NaBiHf2O6 (P4mm)

NaBiHf2O6 was built from NaBiTi2O6 (Cmm2) by replacing Ti by Hf.

The geometry is from PBE (Quantum ESPRESSO, 80 Ry cutoff) under symmetry constraints. Single-point runs followed with G0W0@PBE (VASP). Values from the machine-learned potential MACE-MPA-0 follow a separate relaxation.

Computing times, on virtual CPUs of a shared server
Method | k-points | One run
PBE (Quantum ESPRESSO) | 5×5×5 | 2.7 min on 4 CPUs
r2SCAN (VASP) | 5×5×5 | not given
HSE06 (VASP) | 3×3×3 | not given
G0W0@PBE (VASP) | 2×2×2 | not given
MACE-MPA-0 | n/a | under 1 s on 1 CPU
One run is the wall time to compute the 10-atom cell from scratch, at fixed geometry with those k-points, plus any analysis of its bands, orbitals and charges, which differs between methods.

A machine-learned potential finds that this structure, once disturbed, distorts and gains at least 32 meV per atom. The G0W0@PBE gap is rough, as its k-mesh is coarse. Spin-orbit coupling is left out of the properties listed below, though the crystal holds Bi.

The crystal is tetragonal (P4mm). Its primitive cell in extended XYZ format, in Å:
10
Lattice="4.1209 -4.1209 0 4.1209 4.1209 0 0 0 4.2103" pbc="T T T"
O 2.06 -2.06 1.95
O 2.06 2.06 1.95
O 6.077 0 3.897
O 2.165 0 3.897
O 4.121 -1.956 3.897
O 4.121 1.956 3.897
Na 0 0 2.432
Hf 2.06 -2.06 4.198
Hf 2.06 2.06 4.198
Bi 4.121 0 2.609

Na has 8 O at 2.61 to 2.95 Å; Hf has 6 O at 1.96 to 2.25 Å; Bi has 4 O at 2.34 Å.

Band gap (eV): PBE gives 2.76, G0W0@PBE gives 3.85
Formation energy (eV/atom): PBE gives −2.571, MACE-MPA-0 gives −2.806
Volume per atom (Å³): PBE gives 14.30, MACE-MPA-0 gives 14.35
Harmonic-mean electron mass (m_e): PBE gives 0.979

In PBE the gap is nearly direct; the valence edge is mainly O p. Local-orbital PBE in the program CP2K has no result, as its relaxation didn't settle in 14 steps.

At 0 K, MACE-MPA-0 finds it unstable, with imaginary vibration at the zone centre (down to 32i cm⁻¹).